Relaxed structures: PtCu5

A uniaxial stress strained PtCu5 along [001]. Positive strain is tensile. Indices refer to the conventional cell of the ordered crystal (C2/m). On the cubic axes of the simpler crystal in which Cu and Pt aren't told apart, [001] is of the type <110>. The atoms and the rest of the lattice relaxed, so that the only stress is the imposed one.

PtCu5 (C2/m), relaxed in WC (SIESTA):
{"group": "C2/m", "cell": {"a": 10.688, "b": 2.675, "c": 5.224, "beta": 104.06}, "sites": [["Cu", "2d", 0, 0.5, 0.5], ["Cu", "4i", 0.1697, 0, 0.3418], ["Cu", "4i", 0.1713, 0, 0.8283], ["Pt", "2b", 0, 0.5, 0]]}

PtCu5 (C2/m), -0.5% uniaxial strain along [001], relaxed in r2SCAN (VASP):
{"group": "C2/m", "cell": {"a": 10.8, "b": 2.689, "c": 5.204, "beta": 103.87}, "sites": [["Cu", "2d", 0, 0.5, 0.5], ["Cu", "4i", 0.1699, 0, 0.341], ["Cu", "4i", 0.1706, 0, 0.8286], ["Pt", "2b", 0, 0.5, 0]]}

PtCu5 (C2/m), -0.5% uniaxial strain along [001], relaxed in PBEsol (VASP):
{"group": "C2/m", "cell": {"a": 10.783, "b": 2.67, "c": 5.176, "beta": 103.83}, "sites": [["Cu", "2d", 0, 0.5, 0.5], ["Cu", "4i", 0.1698, 0, 0.3406], ["Cu", "4i", 0.1705, 0, 0.8291], ["Pt", "2b", 0, 0.5, 0]]}

PtCu5 (C2/m), -0.5% uniaxial strain along [001], relaxed in WC (SIESTA):
{"group": "C2/m", "cell": {"a": 10.727, "b": 2.674, "c": 5.198, "beta": 103.93}, "sites": [["Cu", "2d", 0, 0.5, 0.5], ["Cu", "4i", 0.1697, 0, 0.3415], ["Cu", "4i", 0.1712, 0, 0.8285], ["Pt", "2b", 0, 0.5, 0]]}

PtCu5 (C2/m), +0.5% uniaxial strain along [001], relaxed in r2SCAN (VASP):
{"group": "C2/m", "cell": {"a": 10.696, "b": 2.696, "c": 5.257, "beta": 104.14}, "sites": [["Cu", "2d", 0, 0.5, 0.5], ["Cu", "4i", 0.1698, 0, 0.3418], ["Cu", "4i", 0.1709, 0, 0.8283], ["Pt", "2b", 0, 0.5, 0]]}

PtCu5 (C2/m), +0.5% uniaxial strain along [001], relaxed in PBEsol (VASP):
{"group": "C2/m", "cell": {"a": 10.69, "b": 2.675, "c": 5.228, "beta": 104.09}, "sites": [["Cu", "2d", 0, 0.5, 0.5], ["Cu", "4i", 0.1696, 0, 0.3413], ["Cu", "4i", 0.1707, 0, 0.8287], ["Pt", "2b", 0, 0.5, 0]]}

PtCu5 (C2/m), +0.5% uniaxial strain along [001], relaxed in WC (SIESTA):
{"group": "C2/m", "cell": {"a": 10.643, "b": 2.678, "c": 5.251, "beta": 104.2}, "sites": [["Cu", "2d", 0, 0.5, 0.5], ["Cu", "4i", 0.1696, 0, 0.3421], ["Cu", "4i", 0.1714, 0, 0.828], ["Pt", "2b", 0, 0.5, 0]]}

PtCu5 (C2/m), +1% uniaxial strain along [001], relaxed in r2SCAN (VASP):
{"group": "C2/m", "cell": {"a": 10.646, "b": 2.699, "c": 5.283, "beta": 104.28}, "sites": [["Cu", "2d", 0, 0.5, 0.5], ["Cu", "4i", 0.1697, 0, 0.3422], ["Cu", "4i", 0.1711, 0, 0.8281], ["Pt", "2b", 0, 0.5, 0]]}

PtCu5 (C2/m), +1% uniaxial strain along [001], relaxed in PBEsol (VASP):
{"group": "C2/m", "cell": {"a": 10.641, "b": 2.678, "c": 5.254, "beta": 104.22}, "sites": [["Cu", "2d", 0, 0.5, 0.5], ["Cu", "4i", 0.1696, 0, 0.3416], ["Cu", "4i", 0.1708, 0, 0.8284], ["Pt", "2b", 0, 0.5, 0]]}

PtCu5 (C2/m), +1% uniaxial strain along [001], relaxed in WC (SIESTA):
{"group": "C2/m", "cell": {"a": 10.589, "b": 2.681, "c": 5.277, "beta": 104.34}, "sites": [["Cu", "2d", 0, 0.5, 0.5], ["Cu", "4i", 0.1695, 0, 0.3425], ["Cu", "4i", 0.1715, 0, 0.8278], ["Pt", "2b", 0, 0.5, 0]]}

PtCu5 (C2/m), +1% uniaxial strain along [001], other dimensions held, relaxed in r2SCAN (VASP):
{"group": "C2/m", "cell": {"a": 10.755, "b": 2.692, "c": 5.283, "beta": 104.14}, "sites": [["Cu", "2d", 0, 0.5, 0.5], ["Cu", "4i", 0.1697, 0, 0.3417], ["Cu", "4i", 0.1707, 0, 0.8284], ["Pt", "2b", 0, 0.5, 0]]}

PtCu5 (C2/m), +1% uniaxial strain along [001], other dimensions held, relaxed in PBEsol (VASP):
{"group": "C2/m", "cell": {"a": 10.743, "b": 2.673, "c": 5.254, "beta": 104.09}, "sites": [["Cu", "2d", 0, 0.5, 0.5], ["Cu", "4i", 0.1696, 0, 0.3411], ["Cu", "4i", 0.1705, 0, 0.8286], ["Pt", "2b", 0, 0.5, 0]]}

PtCu5 (C2/m), +1% uniaxial strain along [001], other dimensions held, relaxed in WC (SIESTA):
{"group": "C2/m", "cell": {"a": 10.693, "b": 2.675, "c": 5.277, "beta": 104.2}, "sites": [["Cu", "2d", 0, 0.5, 0.5], ["Cu", "4i", 0.1695, 0, 0.3422], ["Cu", "4i", 0.1713, 0, 0.828], ["Pt", "2b", 0, 0.5, 0]]}
